Relaxed structures: BiSbSeTe2

In BiSbSeTe2, one Te atom in 12 (site 1 of 4) was replaced by As or Br. All runs used one cell of 30 atoms, in which the atoms and the lattice relaxed.

BiSbSeTe2 (Cm), relaxed in LDA (CP2K):
{"group": "Cm", "cell": {"a": 7.342, "b": 4.238, "c": 19.595, "beta": 97.21}, "sites": [["Bi", "2a", 0.1951, 0, 0.5881], ["Bi", "2a", 0.3, 0.5, 0.4001], ["Sb", "2a", 0.2039, 0.5, 0.1097], ["Sb", "2a", 0.3028, 0, 0.9068], ["Se", "2a", 0.3951, 0, 0.1835], ["Se", "2a", 0.4981, 0, 0.4952], ["Te", "2a", 0.0036, 0, 0.0093], ["Te", "2a", 0.1024, 0, 0.309], ["Te", "2a", 0.1059, 0.5, 0.8184], ["Te", "2a", 0.393, 0.5, 0.6798]]}

As substituting for Te (site 1 of 4) in BiSbSeTe2 (Cm), 1 in 12, relaxed in PBE+D3(BJ) (VASP):
30
Lattice="0.0081 7.2952 0.0049 -6.3219 3.6406 -0.0049 2.132 1.2309 19.5747" pbc="T T T"
Te -2.096 3.64 0.133
Te -4.21 7.3 0.133
Te 0.005 7.293 0.142
Sb -4.225 4.851 2.012
Sb -0.007 4.86 2.117
Sb -2.109 8.5 2.117
Se -0.021 2.433 3.572
Se -2.088 6.085 3.583
Se -4.217 9.701 3.572
Te -2.092 3.657 6.032
Te -4.193 7.296 6.032
Te 0.031 7.309 6.031
Bi -4.201 4.865 7.841
Bi 0.016 4.871 7.839
Bi -2.088 8.514 7.839
Se 0.006 2.44 9.749
Se -4.197 9.721 9.749
Se -2.091 6.084 9.768
Bi -2.09 3.643 11.604
Bi -4.204 7.305 11.604
Bi 0.029 7.308 11.603
Te -4.189 4.872 13.44
Te -0.017 4.881 13.445
Te -2.095 8.481 13.445
Te 0.037 2.451 15.977
Te -4.172 9.743 15.977
As -2.066 6.098 16.058
Sb -2.072 3.811 17.612
Sb -4.05 7.236 17.612
Sb -0.097 7.235 17.625

As substituting for Te (site 1 of 4) in BiSbSeTe2 (Cm), 1 in 12, relaxed in LDA (CP2K):
30
Lattice="0.0038 7.2832 0.0069 -6.3093 3.6383 -0.0069 2.1359 1.2332 19.3901" pbc="T T T"
Te -2.097 3.637 0.155
Te -4.204 7.287 0.155
Te 0.002 7.282 0.166
Sb -4.217 4.846 2.014
Sb -0.007 4.853 2.123
Sb -2.106 8.489 2.123
Se -0.025 2.431 3.573
Se -2.083 6.078 3.584
Se -4.213 9.684 3.573
Te -2.083 3.656 5.981
Te -4.181 7.289 5.981
Te 0.033 7.3 5.981
Bi -4.189 4.863 7.764
Bi 0.019 4.866 7.766
Bi -2.082 8.505 7.766
Se 0.011 2.441 9.644
Se -4.186 9.711 9.644
Se -2.082 6.079 9.662
Bi -2.083 3.639 11.467
Bi -4.196 7.298 11.467
Bi 0.029 7.297 11.468
Te -4.176 4.87 13.275
Te -0.015 4.877 13.283
Te -2.09 8.471 13.283
Te 0.042 2.452 15.818
Te -4.161 9.732 15.818
As -2.058 6.093 15.911
Sb -2.063 3.816 17.44
Sb -4.032 7.227 17.44
Sb -0.099 7.224 17.452

Br substituting for Te (site 1 of 4) in BiSbSeTe2 (Cm), 1 in 12, spin-polarized, relaxed in PBE+D3(BJ) (VASP):
30
Lattice="-0.0447 7.4546 0.0093 -6.4336 3.766 -0.0093 2.1715 1.2537 19.3214" pbc="T T T"
Te -2.157 3.739 0.122
Te -4.318 7.483 0.122
Te -0.051 7.451 0.118
Sb 0.016 4.986 2.072
Sb -2.153 8.741 2.072
Sb -4.249 5.027 2.166
Se -0.008 2.495 3.49
Se -2.2 6.21 3.494
Se -4.322 9.966 3.49
Te -2.155 3.735 5.946
Te -4.321 7.486 5.946
Te -0.048 7.453 5.942
Bi -4.296 5 7.704
Bi -0.026 4.975 7.728
Bi -2.182 8.711 7.728
Se -0.006 2.5 9.563
Se -2.164 6.231 9.566
Se -4.316 9.966 9.563
Bi -2.132 3.747 11.387
Bi -4.299 7.501 11.387
Bi -0.01 7.475 11.393
Te -4.267 5.017 13.169
Te -0.008 4.992 13.173
Te -2.159 8.717 13.173
Te 0.02 2.51 15.816
Te -4.294 9.983 15.816
Br -2.094 6.271 15.966
Sb -2.141 3.619 17.564
Sb 0.09 7.533 17.607
Sb -4.415 7.557 17.564

Br substituting for Te (site 1 of 4) in BiSbSeTe2 (Cm), 1 in 12, spin-polarized, relaxed in LDA (CP2K):
30
Lattice="-0.0408 7.4295 0.0085 -6.4137 3.7501 -0.0085 2.1629 1.2487 19.1309" pbc="T T T"
Te -2.14 3.72 0.123
Te -0.056 7.421 0.118
Te -4.303 7.466 0.123
Sb 0.016 4.968 2.078
Sb -2.144 8.71 2.078
Sb -4.235 5.008 2.175
Se -0.004 2.482 3.498
Se -2.197 6.185 3.502
Se -4.307 9.935 3.498
Te -2.147 3.722 5.895
Te -0.044 7.428 5.891
Te -4.304 7.459 5.895
Bi -4.281 4.982 7.635
Bi -0.025 4.958 7.658
Bi -2.173 8.679 7.658
Se -0.007 2.491 9.46
Se -2.157 6.208 9.46
Se -4.3 9.928 9.46
Bi -2.124 3.73 11.253
Bi -0.006 7.45 11.259
Bi -4.286 7.475 11.253
Te -4.256 4.996 13.011
Te -0.01 4.974 13.017
Te -2.152 8.684 13.017
Te 0.021 2.5 15.651
Te -4.279 9.948 15.651
Br -2.094 6.244 15.766
Sb -2.135 3.609 17.383
Sb -4.396 7.526 17.383
Sb 0.09 7.505 17.427
